Monoclinic Ni6Au3ZnCu2 from first principles

Ni6Au3ZnCu2 was modelled from Ni2AuZn (P4/mmm) by replacing 66.7% of the Zn by Cu in an ordered pattern.

We optimised the atoms and lattice with plane-wave PBEsol in our DFT code, keeping the symmetry. We then ran mBEEF (VASP) on the result. For comparison we relaxed it with the machine-learned potential PET-OMat-S and r2SCAN (our DFT code).

Computing times, on virtual CPUs of a shared AMD EPYC server
Method | k-points | One run
PBEsol (our DFT code) | 7×7×5 | 98 s on 2 CPUs
r2SCAN (our DFT code) | 7×7×5 | 2 min on 2 CPUs
mBEEF (VASP) | 7×7×5 | not given
PET-OMat-S | n/a | under 1 s on 1 CPU
PBEsol+DMFT (w2dynamics) | 8×8×6 | not given
One run is the wall time to compute the 12-atom cell from scratch, at fixed geometry with those k-points, plus any analysis of its bands, orbitals and charges, which differs between methods. DMFT's k-points and times are for primitive cells, which can have fewer atoms, and one run covers its bands and all the iterations of its loop.

mBEEF is a meta-GGA that was fitted to molecules, solids and adsorption together. The density of states is a broadened average over interpolated bands, and can be 20% or more from the value at the Fermi level itself. The spins were started parallel, and another order may lie lower.

Property | PBEsol | PET-OMat-S | r2SCAN | mBEEF
Formation energy (eV/atom) | 0.008 | 0.004 | n/a | n/a
Spin moment per atom (μB) | 0.17 | n/a | 0.27 | 0.35
Volume per atom (Å³) | 12.40 | 12.92 | n/a | n/a
Bulk modulus (GPa) | 194 | 167 | n/a | n/a
Density of states within 0.4 eV of E_F (states/eV per atom) | 1.16 | n/a | 0.88 | 0.60
Shear modulus (GPa) | 64 | 55 | n/a | n/a

It has no band gap in PBEsol, and the states at the Fermi level are mainly Ni d. Dynamical mean-field theory (PBEsol+DMFT in w2dynamics; U = 8.5 eV and J = 0.93 eV on Ni d) describes the paramagnet at 600 K. Such results depend on U and J. The paramagnet is a Fermi liquid. It has a mass enhancement of 2.2 and no large unscreened d moment.

At 0 K, PBEsol finds no imaginary vibration at the zone centre. Its PBEsol energy of mixing from Ni2AuZn and Ni2AuCu in the P4/mmm structure is +6 meV/atom.

data_Ni6Au3ZnCu2
_symmetry_space_group_name_H-M 'C2/m'
_symmetry_Int_Tables_number 12
_cell_length_a 8.961
_cell_length_b 5.22
_cell_length_c 6.36
_cell_angle_alpha 90
_cell_angle_beta 90.76
_cell_angle_gamma 90
loop_
_atom_site_label
_atom_site_fract_x
_atom_site_fract_y
_atom_site_fract_z
Ni1 0.25 0.25 0
Ni2 0.0825 0.2494 0.3346
Cu1 0.1673 0 0.6679
Zn1 0 0.5 0
Au1 0 0 0
Au2 0.3319 0 0.3348